Relaxed structures: MoS2

In strained MoS2, one Mo atom in 8 was replaced by Fe, In or Bi. All runs used one cell of 24 atoms, in which the atoms and the lattice normal to the strained plane relaxed.

MoS2 (P63/mmc), under +1% of biaxial strain in the (0001) plane, relaxed in PBE+D3(BJ) (VASP):
{"group": "P6_3/mmc", "cell": {"a": 3.179, "c": 12.031}, "sites": [["Mo", "2c", "1/3", "2/3", 0.25], ["S", "4f", "1/3", "2/3", 0.6208]]}

Fe substituting for Mo in MoS2 (P63/mmc), under +1% of biaxial strain in the (0001) plane, 1 in 8, spin-polarized, relaxed in PBE+D3(BJ) (VASP):
{"group": "P-6m2", "cell": {"a": 6.359, "c": 11.963}, "sites": [["Fe", "1a", 0, 0, 0], ["Mo", "1d", "1/3", "2/3", 0.5], ["Mo", "3j", 0.0021, 0.5011, 0], ["Mo", "3k", 0.3334, 0.1667, 0.5], ["S", "2g", 0, 0, 0.3702], ["S", "2h", "1/3", "2/3", 0.1306], ["S", "6n", 0.3243, 0.1621, 0.1254], ["S", "6n", 0.5001, 0.0003, 0.3699]]}

In substituting for Mo in MoS2 (P63/mmc), under +1% of biaxial strain in the (0001) plane, 1 in 8, spin-polarized, relaxed in PBE+D3(BJ) (VASP):
{"group": "P-6m2", "cell": {"a": 6.359, "c": 11.991}, "sites": [["In", "1a", 0, 0, 0], ["Mo", "1d", "1/3", "2/3", 0.5], ["Mo", "3j", 0.5027, 0.0053, 0], ["Mo", "3k", 0.3334, 0.1667, 0.5], ["S", "2g", 0, 0, 0.3704], ["S", "2h", "1/3", "2/3", 0.1275], ["S", "6n", 0.3532, 0.1766, 0.1356], ["S", "6n", 0.5, 0.0001, 0.3704]]}

Bi substituting for Mo in MoS2 (P63/mmc), under +1% of biaxial strain in the (0001) plane, 1 in 8, spin-polarized, relaxed in PBE+D3(BJ) (VASP):
{"group": "P-6m2", "cell": {"a": 6.359, "c": 12.016}, "sites": [["Bi", "1a", 0, 0, 0], ["Mo", "1d", "1/3", "2/3", 0.5], ["Mo", "3j", 0.503, 0.006, 0], ["Mo", "3k", 0.3335, 0.1667, 0.5], ["S", "2g", 0, 0, 0.3706], ["S", "2h", "1/3", "2/3", 0.1264], ["S", "6n", 0.0002, 0.5001, 0.3707], ["S", "6n", 0.3652, 0.1826, 0.1382]]}
